Relaxed structures: Ga5AlN6

Biaxial strain was applied to Ga5AlN6 in the (001) plane. Positive strain is tensile. Indices refer to the conventional cell of the ordered crystal (Cm). On the hexagonal axes of the simpler crystal in which Al and Ga aren't told apart, (001) is of the type {10-11}. The atoms and the rest of the lattice relaxed, so that the only stress is the imposed one.

Ga5AlN6 (Cm), -1.6% biaxial strain in the (001) plane, relaxed in PBEsol (VASP):
{"group": "Cm", "cell": {"a": 11.495, "b": 3.119, "c": 7.611, "beta": 104.95}, "sites": [["Al", "2a", 0.0547, 0, 0.6122], ["Ga", "2a", 0.1113, 0, 0.225], ["Ga", "2a", 0.2216, 0.5, 0.9439], ["Ga", "2a", 0.277, 0.5, 0.5569], ["Ga", "2a", 0.3891, 0, 0.2796], ["Ga", "2a", 0.4459, 0, 0.8889], ["N", "2a", 0.0133, 0.5, 0.1497], ["N", "2a", 0.0702, 0.5, 0.7571], ["N", "2a", 0.1769, 0, 0.4868], ["N", "2a", 0.2368, 0, 0.0979], ["N", "2a", 0.3473, 0.5, 0.8171], ["N", "2a", 0.406, 0.5, 0.4348]]}

Ga5AlN6 (Cm), -0.8% biaxial strain in the (001) plane, relaxed in PBEsol (VASP):
{"group": "Cm", "cell": {"a": 11.588, "b": 3.144, "c": 7.57, "beta": 105.07}, "sites": [["Al", "2a", 0.0548, 0, 0.6122], ["Ga", "2a", 0.111, 0, 0.2244], ["Ga", "2a", 0.2216, 0.5, 0.9438], ["Ga", "2a", 0.2768, 0.5, 0.5563], ["Ga", "2a", 0.3891, 0, 0.2795], ["Ga", "2a", 0.4455, 0, 0.8882], ["N", "2a", 0.0138, 0.5, 0.1506], ["N", "2a", 0.0699, 0.5, 0.7568], ["N", "2a", 0.1775, 0, 0.4878], ["N", "2a", 0.2366, 0, 0.0977], ["N", "2a", 0.3477, 0.5, 0.8181], ["N", "2a", 0.4058, 0.5, 0.4346]]}

Ga5AlN6 (Cm), +0.8% biaxial strain in the (001) plane, relaxed in PBEsol (VASP):
{"group": "Cm", "cell": {"a": 11.775, "b": 3.195, "c": 7.488, "beta": 105.32}, "sites": [["Al", "2a", 0.0548, 0, 0.612], ["Ga", "2a", 0.1105, 0, 0.2232], ["Ga", "2a", 0.2215, 0.5, 0.9435], ["Ga", "2a", 0.2763, 0.5, 0.5551], ["Ga", "2a", 0.3891, 0, 0.2793], ["Ga", "2a", 0.4449, 0, 0.887], ["N", "2a", 0.0147, 0.5, 0.1526], ["N", "2a", 0.0694, 0.5, 0.756], ["N", "2a", 0.1784, 0, 0.49], ["N", "2a", 0.2362, 0, 0.0972], ["N", "2a", 0.3485, 0.5, 0.8201], ["N", "2a", 0.4055, 0.5, 0.4341]]}

Ga5AlN6 (Cm), +1.6% biaxial strain in the (001) plane, relaxed in PBEsol (VASP):
{"group": "Cm", "cell": {"a": 11.868, "b": 3.221, "c": 7.447, "beta": 105.45}, "sites": [["Al", "2a", 0.0548, 0, 0.6119], ["Ga", "2a", 0.1103, 0, 0.2227], ["Ga", "2a", 0.2215, 0.5, 0.9433], ["Ga", "2a", 0.2762, 0.5, 0.5545], ["Ga", "2a", 0.3891, 0, 0.2792], ["Ga", "2a", 0.4447, 0, 0.8864], ["N", "2a", 0.0152, 0.5, 0.1536], ["N", "2a", 0.0691, 0.5, 0.7555], ["N", "2a", 0.1789, 0, 0.4911], ["N", "2a", 0.236, 0, 0.0969], ["N", "2a", 0.3489, 0.5, 0.8212], ["N", "2a", 0.4053, 0.5, 0.4338]]}

Ga5AlN6 (Cm), +1.6% biaxial strain in the (001) plane, other dimensions held, relaxed in PBEsol (VASP):
{"group": "Cm", "cell": {"a": 11.868, "b": 3.221, "c": 7.537, "beta": 105.42}, "sites": [["Al", "2a", 0.0549, 0, 0.612], ["Ga", "2a", 0.1105, 0, 0.2231], ["Ga", "2a", 0.2216, 0.5, 0.9435], ["Ga", "2a", 0.2764, 0.5, 0.5551], ["Ga", "2a", 0.3892, 0, 0.2793], ["Ga", "2a", 0.4449, 0, 0.887], ["N", "2a", 0.0148, 0.5, 0.1527], ["N", "2a", 0.0693, 0.5, 0.7559], ["N", "2a", 0.1785, 0, 0.49], ["N", "2a", 0.2362, 0, 0.0971], ["N", "2a", 0.3485, 0.5, 0.8202], ["N", "2a", 0.4055, 0.5, 0.4341]]}
